Relaxed structures: Rh2PtIn

One point defect at a time was put into Rh2PtIn: Pt-on-Rh antisite; Rh-on-In antisite; Pt vacancy. The perfect cell has 32 atoms. Its lattice was held, and the atoms relaxed.

Rh2PtIn (P4/mmm), relaxed in PBEsol:
{"group": "P4/mmm", "cell": {"a": 4.008, "c": 3.786}, "sites": [["In", "1c", 0.5, 0.5, 0], ["Pt", "1a", 0, 0, 0], ["Rh", "2e", 0, 0.5, 0.5]]}

Rh2PtIn (P4/mmm), relaxed in r2SCAN+SOC:
{"group": "P4/mmm", "cell": {"a": 4.037, "c": 3.79}, "sites": [["In", "1c", 0.5, 0.5, 0], ["Pt", "1a", 0, 0, 0], ["Rh", "2e", 0, 0.5, 0.5]]}

A neutral Pt-on-Rh antisite in Rh2PtIn (P4/mmm), 32-atom cell, relaxed in r2SCAN:
{"group": "Immm", "cell": {"a": 8.054, "b": 8.054, "c": 15.24}, "sites": [["In", "8l", 0, 0.2497, 0.375], ["In", "8l", 0, 0.2517, 0.1258], ["Pt", "2a", 0, 0, 0], ["Pt", "8m", 0.2489, 0.5, 0.3747], ["Pt", "8m", 0.2499, 0.5, 0.1254], ["Rh", "2b", 0, 0.5, 0.5], ["Rh", "2c", 0, 0, 0.5], ["Rh", "2d", 0, 0.5, 0], ["Rh", "4i", 0, 0, 0.2501], ["Rh", "4j", 0, 0.5, 0.2508], ["Rh", "8k", 0.25, 0.25, 0.25], ["Rh", "8n", 0.2492, 0.2491, 0.5]]}

A neutral Pt-on-Rh antisite in Rh2PtIn (P4/mmm), 32-atom cell, relaxed in PBEsol:
{"group": "Immm", "cell": {"a": 8.015, "b": 8.015, "c": 15.144}, "sites": [["In", "8l", 0, 0.2497, 0.3751], ["In", "8l", 0, 0.2518, 0.1258], ["Pt", "2a", 0, 0, 0], ["Pt", "8m", 0.2491, 0.5, 0.3746], ["Pt", "8m", 0.25, 0, 0.3746], ["Rh", "2b", 0, 0.5, 0.5], ["Rh", "2c", 0, 0, 0.5], ["Rh", "2d", 0, 0.5, 0], ["Rh", "4i", 0, 0, 0.2501], ["Rh", "4j", 0, 0.5, 0.2508], ["Rh", "8k", 0.25, 0.25, 0.25], ["Rh", "8n", 0.2495, 0.2491, 0.5]]}

A neutral Pt-on-Rh antisite in Rh2PtIn (P4/mmm), 32-atom cell, relaxed in r2SCAN+SOC:
{"group": "Immm", "cell": {"a": 8.073, "b": 8.073, "c": 15.159}, "sites": [["In", "8l", 0, 0.2497, 0.3751], ["In", "8l", 0, 0.2517, 0.1259], ["Pt", "2a", 0, 0, 0], ["Pt", "8m", 0.2491, 0.5, 0.3746], ["Pt", "8m", 0.2499, 0.5, 0.1253], ["Rh", "2b", 0, 0.5, 0.5], ["Rh", "2c", 0, 0, 0.5], ["Rh", "2d", 0, 0.5, 0], ["Rh", "4i", 0, 0, 0.2503], ["Rh", "4j", 0, 0.5, 0.2509], ["Rh", "8k", 0.25, 0.25, 0.25], ["Rh", "8n", 0.2496, 0.2493, 0.5]]}

A neutral Rh-on-In antisite in Rh2PtIn (P4/mmm), 32-atom cell, relaxed in r2SCAN:
{"group": "I4/mmm", "cell": {"a": 8.054, "c": 15.24}, "sites": [["In", "2b", 0, 0, 0.5], ["In", "4c", 0, 0.5, 0], ["In", "4d", 0, 0.5, 0.25], ["In", "4e", 0, 0, 0.2525], ["Pt", "8f", 0.25, 0.25, 0.25], ["Pt", "8h", 0.2428, 0.2428, 0], ["Rh", "2a", 0, 0, 0], ["Rh", "16n", 0, 0.2438, 0.124], ["Rh", "16n", 0, 0.2515, 0.3762]]}

A neutral Rh-on-In antisite in Rh2PtIn (P4/mmm), 32-atom cell, relaxed in PBEsol:
{"group": "I4/mmm", "cell": {"a": 8.015, "c": 15.144}, "sites": [["In", "2a", 0, 0, 0], ["In", "4c", 0, 0.5, 0], ["In", "4d", 0, 0.5, 0.25], ["In", "4e", 0, 0, 0.2473], ["Pt", "8f", 0.25, 0.25, 0.25], ["Pt", "8h", 0.2423, 0.2423, 0.5], ["Rh", "2b", 0, 0, 0.5], ["Rh", "16n", 0, 0.2435, 0.3759], ["Rh", "16n", 0, 0.2515, 0.1237]]}

A neutral Rh-on-In antisite in Rh2PtIn (P4/mmm), 32-atom cell, relaxed in r2SCAN+SOC:
{"group": "I4/mmm", "cell": {"a": 8.073, "c": 15.159}, "sites": [["In", "2a", 0, 0, 0], ["In", "4c", 0, 0.5, 0], ["In", "4d", 0, 0.5, 0.25], ["In", "4e", 0, 0, 0.2474], ["Pt", "8f", 0.25, 0.25, 0.25], ["Pt", "8h", 0.2425, 0.2425, 0.5], ["Rh", "2b", 0, 0, 0.5], ["Rh", "16n", 0, 0.2438, 0.3758], ["Rh", "16n", 0, 0.2514, 0.1238]]}

A neutral Pt vacancy in Rh2PtIn (P4/mmm), 32-atom cell, relaxed in r2SCAN:
{"group": "I4/mmm", "cell": {"a": 8.054, "c": 15.24}, "sites": [["In", "8f", 0.25, 0.25, 0.25], ["In", "8h", 0.2453, 0.2453, 0], ["Pt", "2b", 0, 0, 0.5], ["Pt", "4c", 0, 0.5, 0], ["Pt", "4d", 0, 0.5, 0.25], ["Pt", "4e", 0, 0, 0.2497], ["Rh", "16n", 0, 0.2469, 0.1247], ["Rh", "16n", 0, 0.2506, 0.3749]]}

A neutral Pt vacancy in Rh2PtIn (P4/mmm), 32-atom cell, relaxed in PBEsol:
{"group": "I4/mmm", "cell": {"a": 8.015, "c": 15.144}, "sites": [["In", "8f", 0.25, 0.25, 0.25], ["In", "8h", 0.2448, 0.2448, 0], ["Pt", "2b", 0, 0, 0.5], ["Pt", "4c", 0, 0.5, 0], ["Pt", "4d", 0, 0.5, 0.25], ["Pt", "4e", 0, 0, 0.25], ["Rh", "16n", 0, 0.2471, 0.125], ["Rh", "16n", 0, 0.2505, 0.3751]]}

A neutral Pt vacancy in Rh2PtIn (P4/mmm), 32-atom cell, relaxed in r2SCAN+SOC:
{"group": "I4/mmm", "cell": {"a": 8.073, "c": 15.159}, "sites": [["In", "8f", 0.25, 0.25, 0.25], ["In", "8h", 0.2453, 0.2453, 0], ["Pt", "2b", 0, 0, 0.5], ["Pt", "4c", 0, 0.5, 0], ["Pt", "4d", 0, 0.5, 0.25], ["Pt", "4e", 0, 0, 0.2495], ["Rh", "16n", 0, 0.2473, 0.1247], ["Rh", "16n", 0, 0.2504, 0.375]]}
